Relaxed structures: Cu2InSn

Films of Cu2InSn were cut with (001) or (100) faces. Each has the bulk's composition, and bare surfaces. Indices refer to the conventional cell of the ordered crystal (Pmmn). On the hexagonal axes of the simpler crystal in which In and Sn aren't told apart, (001) is of the type {10-10} and (100) is of the type {11-20}. The in-plane lattice was held at the bulk's, and all atoms relaxed.

Cu2InSn (Pmmn), relaxed in r2SCAN+D3(BJ):
{"group": "Pmmn", "origin": 2, "cell": {"a": 4.084, "b": 5.001, "c": 7.087}, "sites": [["Cu", "4e", 0.25, 0.0018, 0.2449], ["In", "2b", 0.25, 0.75, 0.5799], ["Sn", "2a", 0.25, 0.25, 0.9129]]}

The (001) surface of Cu2InSn (Pmmn), 14.3 Å film, relaxed in r2SCAN:
16
Lattice="4.1163 0 0 0 5.0313 0 0 0 26.1432" pbc="T T F"
In 3.088 1.258 6.797
Cu 1.029 2.52 7.815
Cu 1.029 5.027 7.815
Sn 3.088 3.773 8.876
Sn 1.03 1.258 10.173
Cu 3.088 2.542 11.257
Cu 3.088 5.005 11.257
In 1.03 3.773 12.519
In 3.088 1.258 13.624
Cu 1.03 0.026 14.886
Cu 1.03 2.489 14.886
Sn 3.088 3.773 15.97
Sn 1.03 1.258 17.267
Cu 3.088 0.005 18.328
Cu 3.088 2.511 18.328
In 1.03 3.773 19.346

The (001) surface of Cu2InSn (Pmmn), 14.3 Å film, relaxed in PBEsol:
16
Lattice="4.0959 0 0 0 4.9963 0 0 0 26.1432" pbc="T T F"
In 3.072 1.249 6.821
Cu 1.024 2.508 7.819
Cu 1.024 4.986 7.819
Sn 3.072 3.747 8.906
Sn 1.025 1.249 10.171
Cu 3.073 2.521 11.271
Cu 3.073 4.974 11.271
In 1.025 3.747 12.52
In 3.073 1.249 13.623
Cu 1.025 0.023 14.872
Cu 1.025 2.476 14.872
Sn 3.073 3.747 15.972
Sn 1.025 1.249 17.237
Cu 3.073 0.01 18.324
Cu 3.073 2.488 18.324
In 1.025 3.747 19.322

The (001) surface of Cu2InSn (Pmmn), 14.3 Å film, relaxed in r2SCAN+D3(BJ):
16
Lattice="4.0839 0 0 0 5.0008 0 0 0 26.1432" pbc="T T F"
In 3.063 1.25 6.784
Cu 1.021 2.505 7.825
Cu 1.021 4.996 7.825
Sn 3.063 3.751 8.9
Sn 1.022 1.25 10.176
Cu 3.064 2.526 11.268
Cu 3.064 4.976 11.268
In 1.022 3.751 12.525
In 3.064 1.25 13.618
Cu 1.022 0.025 14.875
Cu 1.022 2.475 14.875
Sn 3.064 3.751 15.967
Sn 1.022 1.25 17.243
Cu 3.064 0.004 18.318
Cu 3.064 2.496 18.318
In 1.022 3.751 19.359

The (100) surface of Cu2InSn (Pmmn), 8.1 Å film, relaxed in r2SCAN:
16
Lattice="5.0313 0 0 0 7.134 0 0 0 19.1063" pbc="T T F"
Sn 1.258 6.662 6.411
Cu 0.019 1.894 6.493
Cu 2.496 1.894 6.493
In 3.773 4.254 6.515
Sn 3.773 0.632 8.383
Cu 0.023 5.478 8.536
Cu 2.493 5.478 8.536
In 1.258 3.049 8.628
In 3.773 4.086 10.478
Cu 2.539 1.657 10.57
Cu 5.008 1.657 10.57
Sn 1.258 6.503 10.723
In 1.258 2.881 12.591
Cu 2.535 5.241 12.613
Cu 5.012 5.241 12.613
Sn 3.773 0.472 12.695

The (100) surface of Cu2InSn (Pmmn), 8.1 Å film, relaxed in PBEsol:
16
Lattice="4.9963 0 0 0 7.0939 0 0 0 19.1063" pbc="T T F"
Sn 1.249 6.586 6.434
Cu 0.016 1.845 6.486
Cu 2.482 1.845 6.486
In 3.747 4.192 6.537
Sn 3.747 0.626 8.412
Cu 0.017 5.427 8.544
Cu 2.481 5.427 8.544
In 1.249 3.014 8.6
In 3.747 4.08 10.507
Cu 2.515 1.668 10.562
Cu 4.979 1.668 10.562
Sn 1.249 6.469 10.694
In 1.249 2.903 12.569
Cu 2.514 5.25 12.62
Cu 4.981 5.25 12.62
Sn 3.747 0.509 12.673

The (100) surface of Cu2InSn (Pmmn), 8.1 Å film, relaxed in r2SCAN+D3(BJ):
16
Lattice="5.0008 0 0 0 7.0869 0 0 0 19.1063" pbc="T T F"
Sn 1.25 6.605 6.406
Cu 0.018 1.889 6.488
Cu 2.482 1.889 6.488
In 3.751 4.254 6.487
Sn 3.751 0.639 8.385
Cu 0.021 5.441 8.539
Cu 2.479 5.441 8.539
In 1.25 3.023 8.625
In 3.751 4.065 10.481
Cu 2.522 1.647 10.567
Cu 4.98 1.647 10.567
Sn 1.25 6.448 10.722
In 1.25 2.834 12.619
Cu 2.518 5.199 12.618
Cu 4.983 5.199 12.618
Sn 3.751 0.483 12.7
